Relaxed structures: Zr2SnPtS8

Sheets with different numbers of layers were taken from layered Zr2SnPtS8, stacked as in the bulk. Each sheet stands free in vacuum, and its atoms and in-plane lattice relaxed.

Zr2SnPtS8 (C2/m), relaxed in optB88-vdW (CP2K):
{"group": "C2/m", "cell": {"a": 11.548, "b": 7.309, "c": 8.387, "beta": 131.55}, "sites": [["Pt", "2b", 0, 0.5, 0], ["S", "4i", 0.1969, 0.5, 0.654], ["S", "4i", 0.2169, 0, 0.6873], ["S", "8j", 0.0433, 0.2625, 0.8398], ["Sn", "2a", 0, 0, 0], ["Zr", "4f", 0.25, 0.25, 0.5]]}

A sheet of Zr2SnPtS8 (C2/m), 1 layer, relaxed in PBE+D3(BJ) (GPAW):
12
Lattice="7.1676 -0.0044 0 -3.521 6.2432 0 0 0 16.0111" pbc="T T F"
S 3.527 2.123 6.548
S -1.653 5.151 6.498
S 0.156 2.1 6.577
S 1.893 5.072 6.577
Sn 0 0 8.006
Zr 3.584 -0.002 8.006
Zr -1.76 3.122 8.006
Pt 1.823 3.119 8.006
S 1.753 1.167 9.434
S 3.49 4.139 9.434
S 5.299 1.088 9.513
S 0.119 4.115 9.463

A sheet of Zr2SnPtS8 (C2/m), 1 layer, relaxed in optB88-vdW (CP2K):
12
Lattice="7.2524 -0.0158 0 -3.5725 6.3115 0 0 0 16.0111" pbc="T T F"
S -1.663 5.195 6.498
S 0.147 2.134 6.574
S 3.57 2.137 6.553
S 1.892 5.12 6.574
Sn 0 0 8.006
Zr 3.626 -0.008 8.006
Pt 1.84 3.148 8.006
Zr -1.786 3.156 8.006
S 1.787 1.175 9.437
S 3.533 4.161 9.437
S 5.343 1.1 9.513
S 0.11 4.159 9.458

A sheet of Zr2SnPtS8 (C2/m), 2 layers, relaxed in PBE+D3(BJ) (GPAW):
24
Lattice="7.1433 -0.0055 0 -3.51 6.2215 0 0 0 21.6775" pbc="T T F"
S 0.078 2.098 6.511
S -1.558 5.081 6.502
S 1.844 5.118 6.511
S 3.411 2.176 6.756
Sn -3.417 6.167 7.878
Pt 1.653 3.204 8.032
Zr -1.656 3.063 8.087
Zr 0.151 6.156 8.087
S 1.721 1.214 9.359
S 3.421 4.121 9.359
S 5.376 1.028 9.535
S -0.025 4.185 9.656
S -1.858 5.256 12.022
S 3.394 2.186 12.142
S -0.095 2.006 12.318
S 1.839 5.314 12.318
Pt 7.117 0.01 13.646
Zr 3.283 0.156 13.59
Zr 5.109 3.279 13.59
Sn 1.534 3.273 13.799
S 5.359 1.037 14.921
S 1.548 1.122 15.166
S 3.416 4.317 15.166
S -0.325 4.36 15.175

A sheet of Zr2SnPtS8 (C2/m), 2 layers, relaxed in optB88-vdW (CP2K):
24
Lattice="7.2365 -0.0156 0 -3.5645 6.2977 0 0 0 21.6775" pbc="T T F"
S -1.555 5.123 6.441
S 0.086 2.133 6.452
S 1.855 5.161 6.452
S 3.478 2.181 6.686
Sn -3.437 6.223 7.783
Zr -1.676 3.085 8.037
Pt 1.701 3.22 7.973
Zr 0.161 6.229 8.037
S 1.757 1.208 9.309
S 3.481 4.158 9.309
S 5.418 1.047 9.49
S -0.013 4.222 9.586
S -1.908 5.33 12.091
S 3.462 2.191 12.187
S -0.114 2.046 12.369
S 1.834 5.377 12.369
Zr 3.32 0.169 13.64
Zr 5.154 3.307 13.64
Pt 7.178 0.018 13.704
Sn 1.516 3.328 13.895
S 5.402 1.057 14.992
S 1.557 1.121 15.225
S -0.367 4.429 15.236
S 3.46 4.375 15.225
